HfCr3Zn2N2 (Cm)

This crystal was built from Ti2ZnN (P63/mmc) by replacing Ti by Cr, then replacing 25% of the Cr by Hf in an ordered pattern.

We optimised the atoms and lattice with plane-wave r2SCAN, keeping the symmetry. We then ran the hybrid HSE06 on the result.

Computing times, on virtual CPUs of a shared AMD EPYC server
Method | k-points | One run
r2SCAN | 10×10×10 | 8 min on 16 CPUs
HSE06 | 6×6×6 | 4 min on 16 CPUs
PBEsol+DMFT (w2dynamics) | 12×8×12 | not given
One run is the wall time to compute the 16-atom cell from scratch, at fixed geometry with those k-points, plus any analysis of its bands, orbitals and charges, which differs between methods. DMFT's k-points and times are for primitive cells, which can have fewer atoms, and one run covers its bands and all the iterations of its loop.

r2SCAN tends to overstate a metal's moments. The density of states is a broadened average over interpolated bands, and can be 20% or more from the value at the Fermi level itself. Bulk HfCr3Zn2N2 was computed with parallel spins. At its relaxed geometry under PBEsol, the lower of two antiparallel starts ends within 15 meV per magnetic atom, so the true order is left open. That test may not hold for r2SCAN, which finds much larger moments.

data_HfCr3Zn2N2
_symmetry_space_group_name_H-M 'Cm'
_symmetry_Int_Tables_number 8
_cell_length_a 27.008
_cell_length_b 2.979
_cell_length_c 5.097
_cell_angle_alpha 90
_cell_angle_beta 100.7
_cell_angle_gamma 90
loop_
_atom_site_label
_atom_site_fract_x
_atom_site_fract_y
_atom_site_fract_z
N1 0.9945 0 0.006
N2 0.4973 0 0.4853
N3 0.2464 0 0.2556
N4 0.7454 0 0.7375
Hf1 0.2947 0 0.9593
Cr1 0.794 0 0.4506
Cr2 0.7047 0 0.0434
Cr3 0.2085 0 0.5425
Hf2 0.5446 0 0.8825
Cr4 0.0444 0 0.385
Cr5 0.4558 0 0.1241
Cr6 0.9583 0 0.6192
Zn1 0.1286 0 0.7726
Zn2 0.6271 0 0.323
Zn3 0.8788 0 0.2319
Zn4 0.3769 0 0.6814

At 0 K, the machine-learned potential MACE-MPA-0 finds no imaginary vibration in a supercell of 64 atoms. Its r2SCAN energy of mixing from Cr2ZnN and Hf2ZnN in the P63/mmc structure is −105 meV/atom.

Property | r2SCAN | HSE06
Formation energy (eV/atom) | −0.442 | n/a
Spin moment per atom (μB) | 0.83 | 0.97
Volume per atom (Å³) | 12.59 | n/a
Density of states within 0.4 eV of E_F (states/eV per atom) | 0.44 | n/a

It has no band gap in r2SCAN, and the states at the Fermi level are mainly Cr d. PBEsol in a DFT program disagrees on the spin moment per atom, giving 0.30 μB. Dynamical mean-field theory (PBEsol+DMFT in w2dynamics; U = 5.7 eV and J = 0.7 eV on Cr d; a static U of 6 eV on N p) describes the paramagnet at 600 K. Such results depend on U and J, and some true Mott insulators stay metals. The paramagnet is a bad metal, in which d electrons of Cr scatter too strongly to form quasiparticles, so it has no mass enhancement. It has unscreened d moments of up to 2.8 μB.